Relaxed structures: CoFe

The crystal structure of CoFe was changed from Pmm2 to CsCl type, Cmmm or CuPt type. The composition was held, and the atoms and the lattice relaxed within each structure's symmetry.

CoFe (Pmm2), spin-polarized, relaxed in PBEsol (Quantum ESPRESSO):
{"group": "Pmm2", "cell": {"a": 2.781, "b": 3.964, "c": 7.931}, "sites": [["Co", "1a", 0, 0, 0.0019], ["Co", "1b", 0, 0.5, 0.2476], ["Co", "1c", 0.5, 0, 0.2528], ["Co", "1c", 0.5, 0, 0.7496], ["Fe", "1a", 0, 0, 0.4996], ["Fe", "1b", 0, 0.5, 0.7499], ["Fe", "1d", 0.5, 0.5, 0.0004], ["Fe", "1d", 0.5, 0.5, 0.4982]]}

CoFe (Pmm2), spin-polarized, relaxed in rSCAN (VASP):
{"group": "Pmm2", "cell": {"a": 2.824, "b": 3.992, "c": 7.996}, "sites": [["Co", "1a", 0, 0, 0.0014], ["Co", "1b", 0, 0.5, 0.2495], ["Co", "1c", 0.5, 0, 0.25], ["Co", "1c", 0.5, 0, 0.7517], ["Fe", "1a", 0, 0, 0.5], ["Fe", "1b", 0, 0.5, 0.749], ["Fe", "1d", 0.5, 0.5, 0.0016], ["Fe", "1d", 0.5, 0.5, 0.4969]]}

CoFe (Pm-3m), spin-polarized, relaxed in rSCAN (VASP):
{"group": "Pm-3m", "cell": {"a": 2.83}, "sites": [["Co", "1b", 0.5, 0.5, 0.5], ["Fe", "1a", 0, 0, 0]]}

CoFe (Cmmm), spin-polarized, relaxed in rSCAN (VASP):
{"group": "Cmmm", "cell": {"a": 2.816, "b": 4.005, "c": 3.992}, "sites": [["Co", "2a", 0, 0, 0], ["Fe", "2c", 0, 0.5, 0.5]]}

CoFe (R-3m), spin-polarized, relaxed in rSCAN (VASP) (doubtful: it relaxed to a cell whose proportions differ from the given one's by over 8%):
{"group": "R-3m", "cell": {"a": 2.608, "c": 11.682}, "sites": [["Co", "3b", 0, 0, 0.5], ["Fe", "3a", 0, 0, 0]]}
